Relaxed structures: SnGeSb4Se8

The amount of As in a sheet of SnGeSb4Se8 was varied, by putting it in place of one Se atom (site 4 of 8) in cells of 28 and 14 atoms. In each cell the atoms and the in-plane lattice relaxed.

A sheet of SnGeSb4Se8, relaxed in PBE (VASP):
14
Lattice="4.0601 0 0 0 7.0315 0 0 0 23.4915" pbc="T T F"
Se 0 6.93 6.332
Se 2.03 3.626 6.391
Ge 0 4.714 7.694
Sn 2.03 1.168 7.757
Se 0 2.348 10.179
Se 2.03 5.848 10.165
Sb 2.03 3.518 11.763
Sb 0 7.025 11.755
Se 2.03 1.162 13.63
Se 0 4.689 13.637
Sb 0 2.34 15.549
Sb 2.03 5.861 15.536
Se 2.03 3.509 17.085
Se 0 7.031 17.085

As substituting for Se (site 4 of 8) in a sheet of SnGeSb4Se8, 6.25% As, relaxed in PBE (VASP):
28
Lattice="4.0318 7.007 0 -8.0635 0 0 0 0 23.4915" pbc="T T F"
Se -2.009 3.609 6.442
Se 2.009 3.609 6.442
Se -4.032 6.912 6.396
Se 0 6.901 6.448
Sn -6.07 1.188 7.827
Sn -1.993 1.188 7.827
Ge -4.032 4.69 7.777
Ge 0 4.654 7.777
Se -4.032 2.324 10.11
As 0 2.342 10.06
Se -2.002 5.829 10.1
Se 2.002 5.829 10.1
Sb 0 0.024 11.597
Sb -1.989 3.479 11.638
Sb 1.989 3.479 11.638
Sb 0 6.991 11.887
Se -6.04 1.156 13.603
Se -2.024 1.156 13.603
Se 0 4.687 13.608
Se -4.032 4.676 13.713
Sb -4.032 2.342 15.475
Sb -2.023 5.838 15.495
Sb 2.023 5.838 15.495
Sb 0 2.331 15.662
Se -4.032 0.007 17.068
Se 0 0.018 17.115
Se -2.008 3.501 17.108
Se 2.008 3.501 17.108

As substituting for Se (site 4 of 8) in a sheet of SnGeSb4Se8, 12.5% As, relaxed in PBE (VASP):
14
Lattice="3.9963 0 0 0 6.9955 0 0 0 23.4915" pbc="T T F"
Se 1.998 3.603 6.478
Se 0 6.925 6.501
Sn 1.998 1.237 7.905
Ge 0 4.658 7.857
As 0 2.309 10.04
Se 1.998 5.82 10.053
Sb 1.998 3.464 11.584
Sb 0 0.046 11.683
Se 1.998 1.151 13.562
Se 0 4.65 13.694
Sb 0 2.317 15.543
Sb 1.998 5.805 15.47
Se 1.998 3.485 17.094
Se 0 6.994 17.096
